Crystal record: Co2Pd2VGe (P-6m2)

This crystal was derived from Co2Ni2SiGe (P-6m2; itself made from Co2Ge by substitution) by replacing Ni by Pt, then replacing Si by V, then replacing Pt by Pd.

How was it computed?
The geometry is from PBEsol (VASP, 500 eV cutoff) under symmetry constraints. Values from the machine-learned potential PET-OMat-S follow a separate relaxation.

Computing times, on virtual CPUs of a shared Intel Xeon (Granite Rapids) server
Method | k-points | One run
PBEsol (VASP) | 10×10×7 | 2 min on 6 CPUs
PET-OMat-S | n/a | under 1 s on 1 CPU
One run is the wall time to compute the 6-atom cell from scratch, at fixed geometry with those k-points, plus any analysis of its bands, orbitals and charges, which differs between methods.

A machine-learned potential finds that this structure, once disturbed, distorts and gains at least 129 meV per atom. The spins were started parallel, and another order may lie lower.

Where are the atoms?
The crystal is hexagonal (P-6m2). Its primitive cell in JSON:
{"lattice_angstrom": [[4.1927, 0.0, 0.0], [-2.0964, 3.631, 0.0], [0.0, 0.0, 5.1551]], "species": ["V", "Co", "Co", "Pd", "Pd", "Ge"], "fractional": [[0.0, 0.0, 0.0], [0.6667, 0.3333, 0.2315], [0.6667, 0.3333, 0.7685], [0.3333, 0.6667, 0.0], [0.0, 0.0, 0.5], [0.3333, 0.6667, 0.5]]}

What is known of its stability?
At 0 K, PET-OMat-S finds it unstable against strain.

What does the calculation predict?
Property | Method and value
Formation energy (eV/atom) | PET-OMat-S gives −0.032
Volume per atom (Å³) | PET-OMat-S gives 13.58